Tetragonal La2HgCd from first principles

La2HgCd was derived from La2HgZn (P4/mmm; itself made from LaHg by substitution) by replacing Zn by Cd.

Our DFT code relaxed the cell in PBEsol, with our DFT code's soft PAW datasets, plane waves to 420 eV, Gaussian smearing of 0.1 eV. A copy was also relaxed with the machine-learned potential PET-MAD-S 1.6 and PBE (VASP).

Computing times, on virtual CPUs of a shared Intel Xeon (Granite Rapids) server
Method | k-points | One run
PBEsol (our DFT code) | 10×10×5 | 44 s on 1 CPU
PBE (VASP) | 10×10×5 | not given
r2SCAN (VASP) | 10×10×5 | not given
PET-MAD-S 1.6 | n/a | under 1 s on 1 CPU
One run is the wall time to compute the 4-atom cell from scratch, at fixed geometry with those k-points, plus any analysis of its bands, orbitals and charges, which differs between methods.

The density of states is a broadened average over interpolated bands, and can be 20% or more from the value at the Fermi level itself. The Fermi velocity is from interpolated bands, which at times puts it 10 to 20% too low.

data_La2HgCd
_symmetry_space_group_name_H-M 'P4/mmm'
_symmetry_Int_Tables_number 123
_cell_length_a 3.855
_cell_length_b 3.855
_cell_length_c 7.682
_cell_angle_alpha 90
_cell_angle_beta 90
_cell_angle_gamma 90
loop_
_atom_site_label
_atom_site_fract_x
_atom_site_fract_y
_atom_site_fract_z
Cd1 0 0 0.5
La1 0.5 0.5 0.2479
Hg1 0 0 0

Property | Method and value
Formation energy (eV/atom) | PBEsol gives −0.425, PET-MAD-S 1.6 gives −0.468, PBE gives −0.421
Volume per atom (Å³) | PBEsol gives 28.55, PET-MAD-S 1.6 gives 29.90, PBE gives 30.31
Bulk modulus (GPa) | PBEsol gives 53, PET-MAD-S 1.6 gives 50
Density of states at E_F (states/eV per atom) | PBEsol gives 1.37, PBE gives 1.43
Shear modulus (GPa) | PBEsol gives 18, PET-MAD-S 1.6 gives 12
Highest phonon at Γ (cm⁻¹) | PBEsol gives 98, PET-MAD-S 1.6 gives 106
Mean Fermi velocity (10⁵ m/s) | PBEsol gives 2.9, PBE gives 2.6

It has no band gap in PBEsol, and the states at the Fermi level are mainly La d.

At 0 K, PBEsol finds no imaginary vibration at the zone centre.